Relaxed structures: SnCuO2

The amount of Ga in a sheet of SnCuO2 was varied, by putting it in place of one Sn atom in cells of 36 and 16 atoms. In each cell the atoms and the in-plane lattice relaxed.

Ga substituting for Sn in a sheet of SnCuO2, 11.1% Ga, relaxed in PBE (VASP):
36
Lattice="11.5832 0 0 0 11.5832 0 0 0 14.5391" pbc="T T F"
Sn 5.777 5.777 6.389
Sn 9.667 5.777 6.389
Sn 5.777 9.667 6.389
Sn 9.667 9.667 6.389
Sn 5.699 1.931 6.493
Sn 9.745 1.931 6.493
Sn 1.931 5.699 6.493
Sn 1.931 9.745 6.493
O 7.722 1.931 7.456
O 7.722 5.794 7.521
O 1.931 7.722 7.456
O 5.794 7.722 7.521
O 9.65 7.722 7.521
O 7.722 9.65 7.521
O 5.8 0.002 7.623
O 9.644 0.002 7.623
O 5.8 3.859 7.623
O 9.644 3.859 7.623
O 0.002 5.8 7.623
O 3.859 5.8 7.623
O 0.002 9.644 7.623
O 3.859 9.644 7.623
Cu 7.722 0 7.887
Ga 1.931 1.931 7.908
Cu 7.722 3.861 7.887
Cu 0 7.722 7.887
Cu 3.861 7.722 7.887
Cu 7.722 7.722 7.854
O 1.931 0.026 7.998
O 0.026 1.931 7.998
O 3.835 1.931 7.998
O 1.931 3.835 7.998
Cu 3.918 3.918 8.123
Cu 11.526 3.918 8.123
Cu 3.918 11.526 8.123
Cu 11.526 11.526 8.123

Ga substituting for Sn in a sheet of SnCuO2, 25% Ga, relaxed in PBE (VASP):
16
Lattice="7.81 0 0 0 7.81 0 0 0 14.5391" pbc="T T F"
Sn 5.858 5.858 6.405
Sn 5.858 1.953 6.474
Sn 1.953 5.858 6.474
O 5.858 0.005 7.567
Ga 1.953 1.953 7.574
O 5.858 3.9 7.567
O 0.005 5.858 7.567
O 3.9 5.858 7.567
O 1.953 0.044 7.698
O 0.044 1.953 7.698
O 3.862 1.953 7.698
O 1.953 3.862 7.698
Cu 3.937 3.937 7.926
Cu 7.778 3.937 7.926
Cu 3.937 7.778 7.926
Cu 7.778 7.778 7.926
